Nb3WO8 (Immm)

The starting structure is that of NbO2 (P4_2/mnm), with 1/4 of the Nb replaced by W in one ordered arrangement.

Method
PBEsol: plane-wave DFT (VASP), gave the structure
PET-OMat-S: machine-learned potential, relaxed for itself
SCAN: meta-GGA DFT (VASP), relaxed for itself

Computing times, on virtual CPUs of a shared server
Method | k-points | One run
PBEsol (VASP) | 7×7×7 | 3.1 min on 4 CPUs
SCAN (VASP) | 7×7×7 | 3.7 min on 12 CPUs
PET-OMat-S | n/a | under 1 s on 1 CPU
One run is the wall time to compute the 12-atom cell from scratch, at fixed geometry with those k-points, plus any analysis of its bands, orbitals and charges, which differs between methods.

A machine-learned potential finds that this structure, once disturbed, distorts and gains at least 12 meV per atom. The density of states is a broadened average over interpolated bands, and can be 20% or more from the value at the Fermi level itself. The k-mesh alone can make changes of about 3% in the density of states, so its trend here is hardly resolved.

Structure
The crystal is orthorhombic (Immm). Its primitive cell in fractional coordinates:
a, b, c = 5.688, 5.688, 5.688 Å; α, β, γ = 120.33°, 104.18°, 104.48°
O 0.7116 0.7431 0.4547
O 0.7821 0.7821 0
O 0.2884 0.7431 0.0315
O 0.2179 0.2179 0
O 0.7116 0.2569 0.9685
O 0.7864 0.2864 0.5
O 0.2884 0.2569 0.5453
O 0.2136 0.7136 0.5
Nb 0 0.7521 0.7521
Nb 0.5 0 0.5
Nb 0 0.2479 0.2479
W 0.5 0.5 0

Stability
At 0 K, PET-OMat-S finds no imaginary vibration at the zone centre.

Properties
Property | Method and value
Formation energy (eV/atom) | PBEsol gives −2.470
Volume per atom (Å³) | PBEsol gives 11.48, PET-OMat-S gives 12.36, SCAN gives 11.78
Bulk modulus (GPa) | PET-OMat-S gives 220
Density of states within 0.4 eV of E_F (states/eV per atom) | PBEsol gives 0.46, SCAN gives 0.41

It has no band gap in PBEsol, and the states at the Fermi level are mainly Nb d and W d.